Relaxed structures: NaAgZnSnS4

In NaAgZnSnS4, every Zn atom was replaced by Mg, Ca or Cd. Each began in the structure of NaAgZnSnS4, and the atoms and the lattice relaxed within its symmetry.

NaAgZnSnS4 (I-4), relaxed in r2SCAN (our DFT code):
{"group": "I-4", "cell": {"a": 5.462, "c": 12.72}, "sites": [["Ag", "2c", 0, 0.5, 0.25], ["Na", "2d", 0, 0.5, 0.75], ["S", "8g", 0.2365, 0.2534, 0.1102], ["Sn", "2b", 0, 0, 0.5], ["Zn", "2a", 0, 0, 0]]}

NaAgZnSnS4 (I-4), relaxed in vdW-DF3-opt2 (Quantum ESPRESSO):
{"group": "I-4", "cell": {"a": 5.457, "c": 12.711}, "sites": [["Ag", "2c", 0, 0.5, 0.25], ["Na", "2d", 0, 0.5, 0.75], ["S", "8g", 0.2346, 0.2521, 0.1117], ["Sn", "2b", 0, 0, 0.5], ["Zn", "2a", 0, 0, 0]]}

NaAgZnSnS4 (I-4), relaxed in BLYP (SIESTA):
{"group": "I-4", "cell": {"a": 5.694, "c": 13.01}, "sites": [["Ag", "2c", 0, 0.5, 0.25], ["Na", "2d", 0, 0.5, 0.75], ["S", "8g", 0.2392, 0.2514, 0.1117], ["Sn", "2b", 0, 0, 0.5], ["Zn", "2a", 0, 0, 0]]}

NaAgMgSnS4 (I-4), relaxed in r2SCAN (our DFT code):
{"group": "I-4", "cell": {"a": 5.62, "c": 12.568}, "sites": [["Ag", "2c", 0, 0.5, 0.25], ["Mg", "2a", 0, 0, 0], ["Na", "2d", 0, 0.5, 0.75], ["S", "8g", 0.2367, 0.7453, 0.3873], ["Sn", "2b", 0, 0, 0.5]]}

NaAgMgSnS4 (I-4), relaxed in PBEsol (our DFT code):
{"group": "I-4", "cell": {"a": 5.605, "c": 12.413}, "sites": [["Ag", "2c", 0, 0.5, 0.25], ["Mg", "2a", 0, 0, 0], ["Na", "2d", 0, 0.5, 0.75], ["S", "8g", 0.2337, 0.7414, 0.3854], ["Sn", "2b", 0, 0, 0.5]]}

NaAgMgSnS4 (I-4), relaxed in vdW-DF3-opt2 (Quantum ESPRESSO):
{"group": "I-4", "cell": {"a": 5.612, "c": 12.553}, "sites": [["Ag", "2c", 0, 0.5, 0.25], ["Mg", "2a", 0, 0, 0], ["Na", "2d", 0, 0.5, 0.75], ["S", "8g", 0.2381, 0.7432, 0.3858], ["Sn", "2b", 0, 0, 0.5]]}

NaAgMgSnS4 (I-4), relaxed in BLYP (SIESTA):
{"group": "I-4", "cell": {"a": 5.808, "c": 12.92}, "sites": [["Ag", "2c", 0, 0.5, 0.25], ["Mg", "2a", 0, 0, 0], ["Na", "2d", 0, 0.5, 0.75], ["S", "8g", 0.2416, 0.7455, 0.3867], ["Sn", "2b", 0, 0, 0.5]]}

NaAgCaSnS4 (I-4), relaxed in PBEsol (our DFT code):
{"group": "I-4", "cell": {"a": 6.08, "c": 11.415}, "sites": [["Ag", "2c", 0, 0.5, 0.25], ["Ca", "2a", 0, 0, 0], ["Na", "2d", 0, 0.5, 0.75], ["S", "8g", 0.2152, 0.7591, 0.3777], ["Sn", "2b", 0, 0, 0.5]]}

NaAgCaSnS4 (I-4), relaxed in vdW-DF3-opt2 (Quantum ESPRESSO):
{"group": "I-4", "cell": {"a": 6.101, "c": 11.505}, "sites": [["Ag", "2c", 0, 0.5, 0.25], ["Ca", "2a", 0, 0, 0], ["Na", "2d", 0, 0.5, 0.75], ["S", "8g", 0.2191, 0.7614, 0.3779], ["Sn", "2b", 0, 0, 0.5]]}

NaAgCaSnS4 (I-4), relaxed in BLYP (SIESTA):
{"group": "I-4", "cell": {"a": 6.209, "c": 12.304}, "sites": [["Ag", "2c", 0, 0.5, 0.25], ["Ca", "2a", 0, 0, 0], ["Na", "2d", 0, 0.5, 0.75], ["S", "8g", 0.223, 0.7626, 0.3801], ["Sn", "2b", 0, 0, 0.5]]}

NaAgCdSnS4 (I-4), relaxed in PBEsol (our DFT code):
{"group": "I-4", "cell": {"a": 5.669, "c": 12.425}, "sites": [["Ag", "2c", 0, 0.5, 0.25], ["Cd", "2a", 0, 0, 0], ["Na", "2d", 0, 0.5, 0.75], ["S", "8g", 0.2277, 0.746, 0.3831], ["Sn", "2b", 0, 0, 0.5]]}

NaAgCdSnS4 (I-4), relaxed in vdW-DF3-opt2 (Quantum ESPRESSO):
{"group": "I-4", "cell": {"a": 5.695, "c": 12.525}, "sites": [["Ag", "2c", 0, 0.5, 0.25], ["Cd", "2a", 0, 0, 0], ["Na", "2d", 0, 0.5, 0.75], ["S", "8g", 0.2303, 0.7498, 0.3825], ["Sn", "2b", 0, 0, 0.5]]}

NaAgCdSnS4 (I-4), relaxed in BLYP (SIESTA):
{"group": "I-4", "cell": {"a": 5.926, "c": 12.881}, "sites": [["Ag", "2c", 0, 0.5, 0.25], ["Cd", "2a", 0, 0, 0], ["Na", "2d", 0, 0.5, 0.75], ["S", "8g", 0.2325, 0.7529, 0.3833], ["Sn", "2b", 0, 0, 0.5]]}

NaAgCdSnS4 (I-4), held on the lattice of NaAgZnSnS4, relaxed in r2SCAN (our DFT code):
{"group": "I-4", "cell": {"a": 5.462, "c": 12.721}, "sites": [["Ag", "2c", 0, 0.5, 0.25], ["Cd", "2a", 0, 0, 0], ["Na", "2d", 0, 0.5, 0.75], ["S", "8g", 0.233, 0.7517, 0.3827], ["Sn", "2b", 0, 0, 0.5]]}

NaAgCdSnS4 (I-4), held on the lattice of NaAgZnSnS4, relaxed in PBEsol (our DFT code):
{"group": "I-4", "cell": {"a": 5.434, "c": 12.575}, "sites": [["Ag", "2c", 0, 0.5, 0.25], ["Cd", "2a", 0, 0, 0], ["Na", "2d", 0, 0.5, 0.75], ["S", "8g", 0.232, 0.7469, 0.3815], ["Sn", "2b", 0, 0, 0.5]]}

NaAgCdSnS4 (I-4), held on the lattice of NaAgZnSnS4, relaxed in vdW-DF3-opt2 (Quantum ESPRESSO):
{"group": "I-4", "cell": {"a": 5.457, "c": 12.711}, "sites": [["Ag", "2c", 0, 0.5, 0.25], ["Cd", "2a", 0, 0, 0], ["Na", "2d", 0, 0.5, 0.75], ["S", "8g", 0.234, 0.7503, 0.3812], ["Sn", "2b", 0, 0, 0.5]]}

NaAgCdSnS4 (I-4), held on the lattice of NaAgZnSnS4, relaxed in BLYP (SIESTA):
{"group": "I-4", "cell": {"a": 5.694, "c": 13.01}, "sites": [["Ag", "2c", 0, 0.5, 0.25], ["Cd", "2a", 0, 0, 0], ["Na", "2d", 0, 0.5, 0.75], ["S", "8g", 0.2359, 0.753, 0.3821], ["Sn", "2b", 0, 0, 0.5]]}
